Relaxed structures: WMoS2Te2

Sheets with different numbers of (001) layers were taken from layered WMoS2Te2, stacked as in the bulk. Indices refer to the conventional cell of the ordered crystal (Pm). Each sheet stands free in vacuum, and its atoms and in-plane lattice relaxed.

A sheet of WMoS2Te2 (Pm), 1 layer, relaxed in r2SCAN+rVV10:
6
Lattice="5.729 0 0 0 3.3457 0 0 0 16.9076" pbc="T T F"
Te 4.763 1.673 6.525
S 1.906 0 7.008
W 3.8 0 8.454
Mo 0.948 1.673 8.456
S 4.758 1.673 9.897
Te 1.888 0 10.391

A sheet of WMoS2Te2 (Pm), 1 layer, relaxed in rVV10:
6
Lattice="5.8022 0 0 0 3.3951 0 0 0 16.9076" pbc="T T F"
Te 4.825 1.698 6.487
S 1.93 0 6.99
W 3.849 0 8.455
Mo 0.961 1.698 8.455
S 4.819 1.698 9.916
Te 1.911 0 10.429

A sheet of WMoS2Te2 (Pm), 2 layers, relaxed in r2SCAN+rVV10:
12
Lattice="5.767 0 0 0 3.347 0 0 0 23.674" pbc="T T F"
Te 4.794 1.673 6.522
S 1.921 0 7.002
W 3.825 0 8.447
Mo 0.951 1.673 8.446
S 4.791 1.673 9.893
Te 1.9 0 10.371
Te 3.852 0 13.773
Te 0.952 1.673 13.794
W 1.932 0 15.688
Mo 4.791 1.673 15.674
S 3.837 0 17.158
S 0.967 1.673 17.154

A sheet of WMoS2Te2 (Pm), 2 layers, relaxed in rVV10:
12
Lattice="5.8497 0 0 0 3.3985 0 0 0 23.674" pbc="T T F"
Te 4.863 1.699 6.479
S 1.95 0 6.979
W 3.881 0 8.442
Mo 0.965 1.699 8.438
S 4.86 1.699 9.906
Te 1.926 0 10.399
Te 3.907 0 13.748
Te 0.964 1.699 13.773
W 1.96 0 15.701
Mo 4.857 1.699 15.686
S 3.892 0 17.187
S 0.98 1.699 17.184

A sheet of WMoS2Te2 (Pm), 3 layers, relaxed in r2SCAN+rVV10:
18
Lattice="5.7553 0 0 0 3.3469 0 0 0 30.6227" pbc="T T F"
Te 4.781 1.673 6.507
S 1.914 0 6.988
W 3.815 0 8.434
Mo 0.946 1.673 8.432
S 4.777 1.673 9.881
Te 1.893 0 10.359
Te 3.857 0 13.757
Te 0.961 1.673 13.777
W 1.938 0 15.671
Mo 4.794 1.673 15.66
S 3.837 0 17.141
S 0.982 1.673 17.144
Te 4.761 1.673 20.279
S 1.892 0 20.747
W 3.79 0 22.201
Mo 0.931 1.673 22.199
S 4.758 1.673 23.639
Te 1.872 0 24.133

A sheet of WMoS2Te2 (Pm), 3 layers, relaxed in rVV10:
18
Lattice="5.8364 0 0 0 3.3986 0 0 0 30.6227" pbc="T T F"
Te 4.855 1.699 6.463
S 1.948 0 6.965
W 3.877 0 8.428
Mo 0.965 1.699 8.424
S 4.852 1.699 9.894
Te 1.925 0 10.386
Te 3.903 0 13.735
Te 0.965 1.699 13.757
W 1.956 0 15.687
Mo 4.852 1.699 15.674
S 3.882 0 17.172
S 0.988 1.699 17.177
Te 4.831 1.699 20.242
S 1.922 0 20.726
W 3.845 0 22.199
Mo 0.947 1.699 22.196
S 4.828 1.699 23.653
Te 1.9 0 24.166
